Tetragonal ScNi2Cu4 from first principles

The starting structure is a calculated one from the Alexandria database (agm005941858).

r2SCAN: meta-GGA DFT (our DFT code), gave the structure
HSE06: hybrid DFT (our DFT code), at the r2SCAN geometry
PBEsol: plane-wave DFT (our DFT code), relaxed for itself
PET-OMat-S: machine-learned potential, relaxed for itself

Computing times, on virtual CPUs of a shared AMD EPYC server
Method | k-points | One run
r2SCAN (our DFT code) | 9×9×9 | 64 s on 1 CPU
r2SCAN (VASP) | 9×9×9 | not given
PBEsol (our DFT code) | 9×9×9 | 42 s on 1 CPU
rMS-RPBEl (VASP) | 9×9×9 | not given
r2SCAN (our DFT code, second run) | 9×9×9 | 43 s on 1 CPU
HSE06 (our DFT code) | 9×9×9 | 50 s on 12 CPUs
PET-OMat-S | n/a | under 1 s on 1 CPU
PBEsol+DMFT (w2dynamics) | 8×8×8 | not given
One run is the wall time to compute the 7-atom cell from scratch, at fixed geometry with those k-points, plus any analysis of its bands, orbitals and charges, which differs between methods. DMFT's k-points and times are for primitive cells, which can have fewer atoms, and one run covers its bands and all the iterations of its loop.

The properties listed below are for a state with no moment on Ni. HSE06 tends to make a metal's bands too wide and its moments too large, so a GGA is often nearer to measurement. The density of states is a broadened average over interpolated bands, and can be 20% or more from the value at the Fermi level itself.

Property | r2SCAN | HSE06 | PBEsol | PET-OMat-S
Formation energy (eV/atom) | −0.135 | n/a | −0.153 | −0.149
Volume per atom (Å³) | 12.55 | n/a | 12.39 | 12.87
Bulk modulus (GPa) | n/a | n/a | 159 | 138
Density of states at E_F (states/eV per atom) | 0.53 | 0.36 | 0.57 | n/a
Shear modulus (GPa) | n/a | n/a | 55 | 47
Debye temperature from elasticity (K) | n/a | n/a | 379 | 353
Highest phonon at Γ (cm⁻¹) | n/a | n/a | 329 | 312

It has no band gap in r2SCAN. It has none in HSE06 either. Dynamical mean-field theory (PBEsol+DMFT in w2dynamics; U = 8.5 eV and J = 0.93 eV on Ni d) describes the paramagnet at 600 K. Such results depend on U and J. The paramagnet is a Fermi liquid. It has a mass enhancement of 1.3 and no large unscreened d moment.

At 0 K, PBEsol finds no imaginary vibration at the zone centre.

data_ScNi2Cu4
_symmetry_space_group_name_H-M 'I4/mmm'
_symmetry_Int_Tables_number 139
_cell_length_a 6.099
_cell_length_b 6.099
_cell_length_c 4.722
_cell_angle_alpha 90
_cell_angle_beta 90
_cell_angle_gamma 90
loop_
_atom_site_label
_atom_site_fract_x
_atom_site_fract_y
_atom_site_fract_z
Sc1 0 0 0
Ni1 0 0.5 0.25
Cu1 0.3039 0.3039 0